Relaxed structures: Li3SbS3

One point defect at a time was put into Li3SbS3: S vacancy; Sb interstitial; H interstitial. The perfect cell has 28 atoms. Its lattice was held, and the atoms relaxed.

Li3SbS3 (R-3), relaxed in PBEsol (VASP):
{"group": "R-3", "cell": {"a": 7.034, "c": 19.139}, "sites": [["Li", "18f", 0.0145, 0.3025, 0.6183], ["S", "18f", 0.0167, 0.3756, 0.4137], ["Sb", "6c", 0, 0, 0.1767]]}

A neutral S vacancy in Li3SbS3 (R-3), 28-atom cell, relaxed in PBEsol (VASP):
27
Lattice="-3.5172 6.092 0 3.5172 6.092 0 0 -4.0613 -12.7596" pbc="T T T"
Li -0.984 -1.855 -11.873
Li -1.12 1.75 -11.894
Li 1.997 0.071 -11.577
S 1.195 2.267 -11.283
S -2.16 3.899 -11.265
S 0.87 5.985 -11.325
Sb -0.003 4.037 -9.782
Sb 0.008 8.118 -9.38
S 2.254 3.802 -7.986
S -1.385 2.223 -7.904
S -0.92 6.176 -7.939
Li -2.468 4.359 -7.335
Li 1.434 6.044 -7.269
Li 0.966 1.813 -7.244
Li 2.317 3.788 -5.519
Li -0.999 6.182 -5.377
Li -1.381 2.213 -5.263
S -2.481 4.313 -4.941
S 0.999 1.885 -4.785
S 1.346 5.974 -4.814
Sb -0.048 -0.113 -3.408
Sb 0.315 4.104 -2.898
S -1.099 5.865 -1.587
S -0.873 2.15 -1.53
Li -2.381 3.923 -1.012
Li 1.097 6.526 -0.97
Li -2.14 7.908 -0.934

A neutral Sb interstitial in Li3SbS3 (R-3), 28-atom cell, relaxed in PBEsol (VASP):
29
Lattice="-3.5172 6.092 0 3.5172 6.092 0 0 -4.0613 -12.7596" pbc="T T T"
Li 2.159 0.157 -11.902
Li -1.222 1.875 -11.87
Li -1.011 -1.947 -11.8
S 1.05 2.265 -11.184
S -2.16 4.053 -11.172
S 1.068 5.959 -11.05
Sb -0.066 4.066 -9.724
Sb -0.061 8.056 -9.301
Li -0.248 0.064 -9.186
S 2.484 3.969 -8.051
S -1.449 6.328 -8.044
S -1.413 1.981 -7.933
Li 0.943 2.213 -7.191
Li -2.293 4.182 -7.172
Sb 1.454 5.113 -5.708
Li -1.19 6.403 -5.556
Li -1.53 2.061 -5.501
S 0.783 2.046 -4.813
S -2.149 4.259 -4.728
S 0.603 6.897 -3.99
Li -0.624 8.949 -3.687
Sb -0.257 -0.111 -3.636
Sb -0.205 4.119 -2.924
S 2.256 4.132 -1.563
S -1.397 5.85 -1.459
S -0.983 2.229 -1.418
Li 1.017 6.42 -1.235
Li -2.168 8.07 -0.923
Li 0.966 9.995 -0.754

A neutral H interstitial in Li3SbS3 (R-3), 28-atom cell, spin-polarized, relaxed in PBEsol (VASP):
29
Lattice="-3.5172 6.092 0 3.5172 6.092 0 0 -4.0613 -12.7596" pbc="T T T"
Li -1.005 -1.828 -11.757
Li 2.03 -0.05 -11.821
Li -1.038 1.623 -11.605
S -2.2 3.776 -11.181
S 1.278 2.223 -11.146
S 0.86 5.988 -11.122
Sb -0.11 4.027 -9.598
Sb -0.136 8.119 -9.482
S -1.128 6.066 -8.069
S -1.391 2.182 -7.928
S 2.182 3.793 -7.831
Li 1.304 6.063 -7.505
Li 0.895 1.805 -7.305
Li -2.551 4.207 -7.26
Li -1.232 6.07 -5.652
Li -1.379 2.058 -5.517
Li 2.332 3.709 -5.3
S 1.01 5.931 -5.055
S 0.918 1.799 -4.86
S -2.402 4.148 -4.804
H 0.866 6.731 -3.966
Sb 0.193 -0.104 -3.321
Sb 0.023 3.911 -2.812
S 2.227 3.964 -1.512
S -0.936 2.039 -1.443
S -0.929 5.653 -1.245
Li -2.039 7.795 -0.892
Li 1.35 6.146 -0.815
Li 1.01 9.932 -0.808
